Relaxed structures: V2Se8I

A uniaxial stress strained V2Se8I along [110]. Positive strain is tensile. Indices refer to the conventional cell of the ordered crystal (I422). The atoms and the rest of the lattice relaxed, so that the only stress is the imposed one.

V2Se8I (I422), relaxed in RPBE (SIESTA):
{"group": "I422", "cell": {"a": 10.038, "c": 12.689}, "sites": [["I", "4e", 0, 0, 0.1614], ["Se", "16k", 0.0448, 0.3011, 0.3684], ["Se", "16k", 0.1092, 0.3221, 0.8815], ["V", "4c", 0, 0.5, 0], ["V", "4d", 0, 0.5, 0.25]]}

V2Se8I (I422), -1.5% uniaxial strain along [110], relaxed in PBE (VASP):
{"group": "F222", "cell": {"a": 12.543, "b": 13.609, "c": 13.91}, "sites": [["I", "8e", 0.162, 0, 0], ["Se", "16k", 0.1182, 0.103, 0.2165], ["Se", "16k", 0.1199, 0.2171, 0.8947], ["Se", "16k", 0.1305, 0.1719, 0.3719], ["Se", "16k", 0.1315, 0.1236, 0.6732], ["V", "4c", 0.25, 0.25, 0.25], ["V", "4d", 0.25, 0.25, 0.75], ["V", "8j", 0.0037, 0.25, 0.75]]}

V2Se8I (I422), -1.5% uniaxial strain along [110], relaxed in RPBE (SIESTA):
{"group": "F222", "cell": {"a": 12.698, "b": 13.99, "c": 14.288}, "sites": [["I", "8e", 0.1615, 0, 0], ["Se", "16k", 0.118, 0.1048, 0.2155], ["Se", "16k", 0.1193, 0.2156, 0.8929], ["Se", "16k", 0.1311, 0.1721, 0.3705], ["Se", "16k", 0.1318, 0.1257, 0.6734], ["V", "4c", 0.25, 0.25, 0.25], ["V", "4d", 0.25, 0.25, 0.75], ["V", "8j", 0.0032, 0.25, 0.75]]}

V2Se8I (I422), -0.75% uniaxial strain along [110], relaxed in PBE (VASP):
{"group": "F222", "cell": {"a": 12.545, "b": 13.712, "c": 13.867}, "sites": [["I", "8e", 0.162, 0, 0], ["Se", "16k", 0.1183, 0.1038, 0.2166], ["Se", "16k", 0.1199, 0.2171, 0.895], ["Se", "16k", 0.1306, 0.1725, 0.3724], ["Se", "16k", 0.1313, 0.1247, 0.6728], ["V", "4c", 0.25, 0.25, 0.25], ["V", "4d", 0.25, 0.25, 0.75], ["V", "8j", 0.0033, 0.25, 0.75]]}

V2Se8I (I422), -0.75% uniaxial strain along [110], relaxed in RPBE (SIESTA):
{"group": "F222", "cell": {"a": 12.695, "b": 14.096, "c": 14.246}, "sites": [["I", "8e", 0.1615, 0, 0], ["Se", "16k", 0.1181, 0.1057, 0.2155], ["Se", "16k", 0.119, 0.2156, 0.8931], ["Se", "16k", 0.1313, 0.1727, 0.371], ["Se", "16k", 0.1317, 0.1268, 0.6731], ["V", "4c", 0.25, 0.25, 0.25], ["V", "4d", 0.25, 0.25, 0.75], ["V", "8j", 0.0023, 0.25, 0.75]]}

V2Se8I (I422), +0.75% uniaxial strain along [110], relaxed in PBE (VASP):
{"group": "F222", "cell": {"a": 12.541, "b": 13.757, "c": 13.919}, "sites": [["I", "8e", 0.1622, 0, 0], ["Se", "16k", 0.1182, 0.1042, 0.2167], ["Se", "16k", 0.1199, 0.2172, 0.8945], ["Se", "16k", 0.1306, 0.1726, 0.3718], ["Se", "16k", 0.1314, 0.1251, 0.673], ["V", "4c", 0.25, 0.25, 0.25], ["V", "4d", 0.25, 0.25, 0.75], ["V", "8j", 0.0036, 0.25, 0.75]]}

V2Se8I (I422), +0.75% uniaxial strain along [110], relaxed in RPBE (SIESTA):
{"group": "F222", "cell": {"a": 12.689, "b": 14.154, "c": 14.309}, "sites": [["I", "8e", 0.1616, 0, 0], ["Se", "16k", 0.1181, 0.1062, 0.2157], ["Se", "16k", 0.1189, 0.2157, 0.8925], ["Se", "16k", 0.1314, 0.1728, 0.3705], ["Se", "16k", 0.1317, 0.1275, 0.6733], ["V", "4c", 0.25, 0.25, 0.25], ["V", "4d", 0.25, 0.25, 0.75], ["V", "8j", 0.0018, 0.25, 0.75]]}

V2Se8I (I422), +1.5% uniaxial strain along [110], relaxed in PBE (VASP):
{"group": "F222", "cell": {"a": 12.534, "b": 13.738, "c": 14.023}, "sites": [["I", "8e", 0.1624, 0, 0], ["Se", "16k", 0.1182, 0.1042, 0.2169], ["Se", "16k", 0.1196, 0.2172, 0.8936], ["Se", "16k", 0.1307, 0.1722, 0.371], ["Se", "16k", 0.1316, 0.1251, 0.6735], ["V", "4c", 0.25, 0.25, 0.25], ["V", "4d", 0.25, 0.25, 0.75], ["V", "8j", 0.0029, 0.25, 0.75]]}

V2Se8I (I422), +1.5% uniaxial strain along [110], relaxed in RPBE (SIESTA):
{"group": "F222", "cell": {"a": 12.688, "b": 14.119, "c": 14.416}, "sites": [["I", "8e", 0.1617, 0, 0], ["Se", "16k", 0.1178, 0.106, 0.2156], ["Se", "16k", 0.1191, 0.2157, 0.8917], ["Se", "16k", 0.1312, 0.1724, 0.3692], ["Se", "16k", 0.1319, 0.127, 0.6737], ["V", "4c", 0.25, 0.25, 0.25], ["V", "4d", 0.25, 0.25, 0.75], ["V", "8j", 0.0031, 0.25, 0.75]]}

V2Se8I (I422), +1.5% uniaxial strain along [110], other dimensions held, relaxed in PBE (VASP):
{"group": "F222", "cell": {"a": 12.544, "b": 13.816, "c": 14.023}, "sites": [["I", "8e", 0.1626, 0, 0], ["Se", "16k", 0.1182, 0.1048, 0.2169], ["Se", "16k", 0.1198, 0.2173, 0.8936], ["Se", "16k", 0.1307, 0.1727, 0.3708], ["Se", "16k", 0.1315, 0.1258, 0.6734], ["V", "4c", 0.25, 0.25, 0.25], ["V", "4d", 0.25, 0.25, 0.75], ["V", "8j", 0.0034, 0.25, 0.75]]}

V2Se8I (I422), +1.5% uniaxial strain along [110], other dimensions held, relaxed in RPBE (SIESTA):
{"group": "F222", "cell": {"a": 12.693, "b": 14.203, "c": 14.416}, "sites": [["I", "8e", 0.1618, 0, 0], ["Se", "16k", 0.118, 0.1067, 0.2158], ["Se", "16k", 0.1189, 0.2157, 0.8916], ["Se", "16k", 0.1314, 0.1728, 0.3695], ["Se", "16k", 0.1319, 0.128, 0.6736], ["V", "4c", 0.25, 0.25, 0.25], ["V", "4d", 0.25, 0.25, 0.75], ["V", "8j", 0.0022, 0.25, 0.75]]}
